Crystal record: AlCo5Ni4 (P3m1)

This crystal was modelled from IrCo5Ni4 (P3m1; itself made from Co by substitution) by replacing Ir by Al.

How was it computed?
We optimised the atoms and lattice with plane-wave r2SCAN in VASP, keeping the symmetry. For comparison we relaxed it with PBEsol (VASP) and the machine-learned potential SevenNet-0.

Computing times, on virtual CPUs of a shared Intel Xeon server
Method | k-points | One run
r2SCAN (VASP) | 13×13×2 | 4.3 min on 16 CPUs
PBEsol (VASP) | 13×13×2 | 3.7 min on 4 CPUs
SevenNet-0 | n/a | under 1 s on 1 CPU
One run is the wall time to compute the 10-atom cell from scratch, at fixed geometry with those k-points, plus any analysis of its bands, orbitals and charges, which differs between methods.

r2SCAN tends to overstate a metal's moments. The density of states is a broadened average over interpolated bands, and can be 20% or more from the value at the Fermi level itself. The spins were started parallel, and another order may lie lower.

What does the calculation predict?
Formation energy (eV/atom): r2SCAN gives −0.033, PBEsol gives −0.029, SevenNet-0 gives −0.012
Spin moment per atom (μB): r2SCAN gives 1.13, PBEsol gives 0.96
Volume per atom (Å³): r2SCAN gives 10.92, PBEsol gives 10.66, SevenNet-0 gives 11.28
Bulk modulus (GPa): SevenNet-0 gives 172
Density of states at E_F (states/eV per atom): r2SCAN gives 0.75, PBEsol gives 1.06

It has no band gap in r2SCAN, and the states at the Fermi level are mainly Ni d and Co d.

What is known of its stability?
At 0 K, SevenNet-0 finds no imaginary vibration at the zone centre.

Where are the atoms?
data_AlCo5Ni4
_symmetry_space_group_name_H-M 'P3m1'
_symmetry_Int_Tables_number 156
_cell_length_a 2.517
_cell_length_b 2.517
_cell_length_c 19.907
_cell_angle_alpha 90
_cell_angle_beta 90
_cell_angle_gamma 120
loop_
_atom_site_label
_atom_site_fract_x
_atom_site_fract_y
_atom_site_fract_z
Co1 0 0 0.0486
Co2 0.3333 0.6667 0.1514
Co3 0 0 0.2489
Co4 0 0 0.6507
Co5 0.3333 0.6667 0.9512
Ni1 0.3333 0.6667 0.3488
Ni2 0 0 0.4504
Ni3 0.3333 0.6667 0.7501
Ni4 0 0 0.8511
Al1 0.3333 0.6667 0.5487